Crystal record: GaVSe4 (I-4)

The starting structure is that of GeS2 (I-42d), with Ge replaced by equal parts of Ga and V and S replaced by Se in one ordered arrangement.

How was it computed?
Our DFT code relaxed the cell in PBEsol, with our DFT code's soft PAW datasets, plane waves to 420 eV, Gaussian smearing of 0.02 eV. A copy was also relaxed with the machine-learned potential PET-MAD-S 1.6 and r2SCAN (our DFT code).

Computing times, on virtual CPUs of a shared Intel Xeon (Granite Rapids) server
Method | k-points | One run
PBEsol (our DFT code) | 6×6×6 | 56 s on 2 CPUs
r2SCAN (our DFT code) | 6×6×6 | 48 s on 2 CPUs
PET-MAD-S 1.6 | n/a | under 1 s on 1 CPU
One run is the wall time to compute the 6-atom cell from scratch, at fixed geometry with those k-points, plus any analysis of its bands, orbitals and charges, which differs between methods.

Where are the atoms?
The crystal is tetragonal (I-4). Its primitive cell in extended XYZ format, in Å:
6
Lattice="-2.7193 2.7193 5.0901 2.7193 -2.7193 5.0901 2.7193 2.7193 -5.0901" pbc="T T T"
V 0 0 0
Ga 0 2.719 2.545
Se 1.44 1.286 3.867
Se 4.006 1.28 1.223
Se 1.28 1.433 -1.223
Se -1.286 1.44 6.313

V has 4 Se at 2.28 Å; Ga has 4 Se at 2.42 Å.

What is known of its stability?
At 0 K, PBEsol in the program Quantum ESPRESSO finds no imaginary vibration at the zone centre.

What does the calculation predict?
Property | PBEsol | PET-MAD-S 1.6 | r2SCAN
Formation energy (eV/atom) | −0.404 | −0.583 | −0.577
Bulk modulus (GPa) | n/a | 18 | n/a